Computed properties of Mg3Pd4In2 (P-3m1)

The starting structure is a calculated one from the Alexandria database (agm005639665).

Structure relaxed by r2SCAN in our DFT code. Relaxed separately: the hybrid HSE06 (our DFT code), PBEsol (our DFT code) and the machine-learned potential MACE-MPA-0.

Computing times, on virtual CPUs of a shared Intel Xeon server
Method | k-points | One run
r2SCAN (our DFT code) | 8×8×4 | 84 s on 1 CPU
PBEsol (our DFT code) | 8×8×4 | 74 s on 1 CPU
LAK (VASP) | 8×8×4 | not given
MVS (VASP) | 8×8×4 | not given
HSE06 (our DFT code) | 8×8×4 | 69 s on 8 CPUs
HSEsol (our DFT code) | 8×8×4 | 76 s on 6 CPUs
MACE-MPA-0 | n/a | under 1 s on 1 CPU
One run is the wall time to compute the 9-atom cell from scratch, at fixed geometry with those k-points, plus any analysis of its bands, orbitals and charges, which differs between methods.

r2SCAN: This metal's shear constants change too much with the k-mesh or smearing to give. HSE06 tends to make a metal's bands too wide and its moments too large, so a GGA is often nearer to measurement. The density of states is a broadened average over interpolated bands, and can be 20% or more from the value at the Fermi level itself.

Property | r2SCAN | HSE06 | PBEsol | MACE-MPA-0
Formation energy (eV/atom) | −0.634 | −0.762 | −0.608 | −0.614
Volume per atom (Å³) | 16.99 | 17.13 | 16.73 | 17.49
Bulk modulus (GPa) | 105 | n/a | 107 | 87
Density of states at E_F (states/eV per atom) | 0.33 | 0.29 | 0.35 | n/a
Highest phonon at Γ (cm⁻¹) | n/a | n/a | 283 | 253

It has no band gap in r2SCAN. It has none in HSE06 or HSEsol either.

At 0 K, PBEsol finds no imaginary vibration at the zone centre.

data_Mg3Pd4In2
_symmetry_space_group_name_H-M 'P-3m1'
_symmetry_Int_Tables_number 164
_cell_length_a 4.527
_cell_length_b 4.527
_cell_length_c 8.617
_cell_angle_alpha 90
_cell_angle_beta 90
_cell_angle_gamma 120
loop_
_atom_site_label
_atom_site_fract_x
_atom_site_fract_y
_atom_site_fract_z
Mg1 0 0 0
Mg2 0.3333 0.6667 0.4222
Pd1 0 0 0.3323
Pd2 0.3333 0.6667 0.1059
In1 0.6667 0.3333 0.216